Relaxed structures: KVOBr3Cl

Biaxial strain was applied to KVOBr3Cl in the (001) plane. Positive strain is tensile. Indices refer to the conventional cell of the ordered crystal (P1). The atoms and the rest of the lattice relaxed, so that the only stress is the imposed one.

KVOBr3Cl (P1), relaxed in r2SCAN (our DFT code) (doubtful: two programs disagree under PBEsol):
7
Lattice="-2.1463 -6.3913 0.043 2.1173 -6.3947 0.0418 0.0108 2.3106 6.9053" pbc="T T T"
K 0.029 -0.079 0.082
Br 0.04 -4.1 1.347
Cl 0.039 -7.215 2.415
V -0.405 -5.251 3.474
O -1.976 -5.248 3.471
Br 0.045 -3.139 4.582
Br 0.038 -6.392 5.599

KVOBr3Cl (P1), relaxed in PBEsol (our DFT code) (doubtful: two programs disagree under PBEsol):
7
Lattice="-2.0761 -6.3386 0.0317 2.0193 -6.3323 0.0295 0.0139 2.3023 6.8616" pbc="T T T"
K -2.04 -6.414 0.108
Br 0.03 -4.054 1.319
Cl 0.028 -7.164 2.394
O -1.964 -5.195 3.445
V -0.379 -5.199 3.444
Br 0.032 -3.081 4.534
Br 0.037 -6.34 5.557

KVOBr3Cl (P1), relaxed in optPBE-vdW (VASP):
7
Lattice="-2.1394 -6.337 0.0285 2.1041 -6.3382 0.0277 0.0126 2.3064 6.9665" pbc="T T T"
K 0.033 -0.083 0.085
Br 0.041 -4.026 1.341
Cl 0.036 -7.185 2.416
O -1.997 -5.196 3.488
V -0.392 -5.199 3.49
Br 0.044 -3.063 4.611
Br 0.04 -6.354 5.637

KVOBr3Cl (P1), -0.75% biaxial strain in the (001) plane, relaxed in r2SCAN (our DFT code) (doubtful: two programs disagree under PBEsol):
7
Lattice="-2.131 -6.3409 0.036 2.1024 -6.3444 0.035 0.0106 2.2922 6.9333" pbc="T T T"
K 0.031 -0.079 0.082
Br 0.04 -4.054 1.354
Cl 0.04 -7.171 2.417
O -1.97 -5.207 3.479
V -0.399 -5.21 3.481
Br 0.047 -3.102 4.594
Br 0.037 -6.354 5.606

KVOBr3Cl (P1), -0.75% biaxial strain in the (001) plane, relaxed in PBEsol (our DFT code) (doubtful: two programs disagree under PBEsol):
7
Lattice="-2.0563 -6.2905 0.0239 2.0008 -6.2846 0.0223 0.0142 2.2857 6.8952" pbc="T T T"
K -2.019 -6.365 0.1
Br 0.032 -4.008 1.329
Cl 0.029 -7.124 2.398
O -1.956 -5.156 3.453
V -0.369 -5.16 3.452
Br 0.034 -3.045 4.551
Br 0.036 -6.304 5.567

KVOBr3Cl (P1), -0.75% biaxial strain in the (001) plane, relaxed in optPBE-vdW (VASP):
7
Lattice="-2.1292 -6.2825 0.0218 2.0914 -6.2829 0.021 0.0126 2.2863 6.9946" pbc="T T T"
K 0.034 -0.082 0.086
Br 0.039 -3.978 1.346
Cl 0.037 -7.137 2.419
O -1.994 -5.152 3.495
V -0.388 -5.155 3.497
Br 0.045 -3.023 4.623
Br 0.038 -6.31 5.646

KVOBr3Cl (P1), +0.75% biaxial strain in the (001) plane, relaxed in r2SCAN (our DFT code) (doubtful: two programs disagree under PBEsol):
7
Lattice="-2.1633 -6.4365 0.0408 2.1341 -6.44 0.0396 0.0107 2.3211 6.8808" pbc="T T T"
K 0.028 -0.077 0.081
Br 0.04 -4.143 1.335
Cl 0.037 -7.256 2.403
O -1.981 -5.289 3.457
V -0.412 -5.292 3.46
Br 0.043 -3.177 4.564
Br 0.038 -6.43 5.583

KVOBr3Cl (P1), +0.75% biaxial strain in the (001) plane, relaxed in PBEsol (our DFT code) (doubtful: two programs disagree under PBEsol):
7
Lattice="-2.0874 -6.3854 0.0362 2.031 -6.3794 0.0347 0.0148 2.3058 6.8382" pbc="T T T"
K -2.052 -6.467 0.114
Br 0.031 -4.102 1.312
Cl 0.027 -7.21 2.392
O -1.968 -5.238 3.437
V -0.383 -5.242 3.436
Br 0.033 -3.124 4.526
Br 0.037 -6.382 5.548

KVOBr3Cl (P1), +0.75% biaxial strain in the (001) plane, relaxed in optPBE-vdW (VASP):
7
Lattice="-2.1615 -6.3773 0.0317 2.123 -6.3776 0.0312 0.0136 2.3087 6.9356" pbc="T T T"
K 0.032 -0.089 0.087
Br 0.041 -4.066 1.33
Cl 0.034 -7.224 2.408
O -2.005 -5.233 3.475
V -0.402 -5.236 3.477
Br 0.041 -3.099 4.596
Br 0.039 -6.391 5.622

KVOBr3Cl (P1), +1.5% biaxial strain in the (001) plane, relaxed in r2SCAN (our DFT code) (doubtful: two programs disagree under PBEsol):
7
Lattice="-2.1794 -6.4844 0.0415 2.15 -6.4879 0.0404 0.011 2.3381 6.855" pbc="T T T"
K 0.026 -0.076 0.08
Br 0.04 -4.187 1.324
Cl 0.036 -7.297 2.395
O -1.987 -5.329 3.445
V -0.418 -5.331 3.448
Br 0.041 -3.214 4.548
Br 0.038 -6.467 5.57

KVOBr3Cl (P1), +1.5% biaxial strain in the (001) plane, relaxed in PBEsol (our DFT code) (doubtful: two programs disagree under PBEsol):
7
Lattice="-2.103 -6.4329 0.0354 2.0461 -6.4269 0.0334 0.0144 2.3245 6.8124" pbc="T T T"
K -2.069 -6.511 0.112
Br 0.031 -4.146 1.299
Cl 0.026 -7.25 2.383
O -1.974 -5.277 3.424
V -0.391 -5.281 3.422
Br 0.031 -3.16 4.506
Br 0.037 -6.416 5.535

KVOBr3Cl (P1), +1.5% biaxial strain in the (001) plane, relaxed in optPBE-vdW (VASP):
7
Lattice="-2.1776 -6.4247 0.0295 2.1388 -6.4251 0.029 0.0136 2.3286 6.9063" pbc="T T T"
K 0.03 -0.09 0.087
Br 0.041 -4.108 1.315
Cl 0.032 -7.263 2.395
O -2.011 -5.27 3.459
V -0.409 -5.273 3.461
Br 0.039 -3.133 4.575
Br 0.039 -6.426 5.604

KVOBr3Cl (P1), +1.5% biaxial strain in the (001) plane, other dimensions held, relaxed in r2SCAN (our DFT code) (doubtful: two programs disagree under PBEsol):
7
Lattice="-2.1792 -6.4856 0.0443 2.1503 -6.4892 0.0434 0.0113 2.3445 6.904" pbc="T T T"
K 0.027 -0.08 0.083
Br 0.039 -4.186 1.346
Cl 0.037 -7.293 2.421
O -1.986 -5.326 3.472
V -0.418 -5.328 3.475
Br 0.042 -3.213 4.578
Br 0.037 -6.463 5.601

KVOBr3Cl (P1), +1.5% biaxial strain in the (001) plane, other dimensions held, relaxed in PBEsol (our DFT code) (doubtful: two programs disagree under PBEsol):
7
Lattice="-2.1028 -6.4341 0.0313 2.0463 -6.4281 0.0295 0.0145 2.3383 6.8641" pbc="T T T"
K -2.069 -6.511 0.107
Br 0.03 -4.142 1.319
Cl 0.026 -7.242 2.4
O -1.973 -5.272 3.446
V -0.39 -5.276 3.444
Br 0.032 -3.156 4.532
Br 0.036 -6.41 5.559

KVOBr3Cl (P1), +1.5% biaxial strain in the (001) plane, other dimensions held, relaxed in optPBE-vdW (VASP):
7
Lattice="-2.1773 -6.4259 0.0279 2.139 -6.4263 0.0269 0.0129 2.3403 6.9639" pbc="T T T"
K 0.03 -0.086 0.087
Br 0.04 -4.103 1.339
Cl 0.033 -7.256 2.417
O -2.011 -5.266 3.485
V -0.408 -5.27 3.487
Br 0.04 -3.131 4.607
Br 0.037 -6.423 5.634
